Relaxed structures: PtSi

One point defect at a time was put into PtSi: Si vacancy; Pt vacancy. The perfect cell has 32 atoms. Its lattice was held, and the atoms relaxed.

A neutral Pt vacancy in PtSi (Pnma), 32-atom cell, relaxed in PBEsol (VASP):
31
Lattice="-5.5729 0 -5.9227 5.5729 0 -5.9227 5.5729 -7.219 0" pbc="T T T"
Pt 0.01 -0.885 -10.712
Pt 2.792 -4.473 -9.927
Si 0.992 -2.699 -9.393
Si 6.683 -6.317 -9.33
Si 4.6 -4.502 -8.39
Si -0.973 -0.912 -8.39
Pt 2.777 -6.317 -7.693
Pt 2.74 -2.516 -7.705
Pt 5.631 -6.317 -7.112
Pt -0.037 -2.737 -7.09
Pt 5.536 -2.678 -7.09
Si 7.428 -4.74 -6.422
Si 1.8 -4.45 -6.444
Si -3.773 -0.964 -6.444
Si 1.855 -0.674 -6.422
Si 9.217 -6.317 -5.584
Si 3.8 -6.317 -5.444
Si -1.795 -2.717 -5.403
Si 3.778 -2.697 -5.403
Pt 0.01 -4.529 -4.79
Pt 5.596 -4.514 -4.805
Pt 0.023 -0.901 -4.805
Pt 2.797 -4.582 -4.11
Pt -2.775 -0.833 -4.11
Pt 2.792 -0.941 -4.004
Si 0.992 -2.715 -3.471
Si 6.579 -6.317 -3.437
Si 4.543 -4.546 -2.448
Si -1.03 -0.869 -2.448
Pt 2.74 -2.899 -1.783
Pt 5.495 -6.317 -1.172
